Computed properties of Cu2Co2PtAl5 (C2/m)

Cu2Co2PtAl5 was built from Ir2Co2PtAl5 (C2/m; itself made from IrAl by substitution) by replacing Ir by Cu.

Method
The geometry is from PBEsol (VASP, 500 eV cutoff) under symmetry constraints. Values from the machine-learned potential PET-OMat-S follow a separate relaxation.

Computing times, on virtual CPUs of a shared Intel Xeon server
Method | k-points | One run
PBEsol (VASP) | 9×9×7 | 2.1 min on 6 CPUs
r2SCAN (VASP) | 9×9×7 | 7.7 min on 8 CPUs
PET-OMat-S | n/a | under 1 s on 1 CPU
One run is the wall time to compute the 10-atom cell from scratch, at fixed geometry with those k-points, plus any analysis of its bands, orbitals and charges, which differs between methods.

The properties listed below are for a state with no moment on Co. The density of states is a broadened average over interpolated bands, and can be 20% or more from the value at the Fermi level itself.

Structure
The crystal is monoclinic (C2/m). Its primitive cell in extended XYZ format, in Å:
10
Lattice="6.2849 -2.048 -0.0512 6.2849 2.048 -0.0512 -1.437 0 4.8767" pbc="T T T"
Al 7.659 0 3.885
Al 3.473 0 0.89
Al 10.424 0 2.91
Al 6.285 0 -0.051
Al 0.709 0 1.865
Co -0.062 0 4.348
Co 11.194 0 0.427
Cu 8.443 0 1.373
Cu 2.69 0 3.401
Pt 5.566 0 2.387

Stability
At 0 K, PET-OMat-S finds no imaginary vibration in a supercell of 80 atoms.

Properties
Property | Method and value
Formation energy (eV/atom) | PBEsol gives −0.534, PET-OMat-S gives −0.512
Volume per atom (Å³) | PBEsol gives 12.52, PET-OMat-S gives 12.90
Bulk modulus (GPa) | PET-OMat-S gives 148
Density of states at E_F (states/eV per atom) | PBEsol gives 0.36

It has no band gap in PBEsol, and the states at the Fermi level are mainly Co d.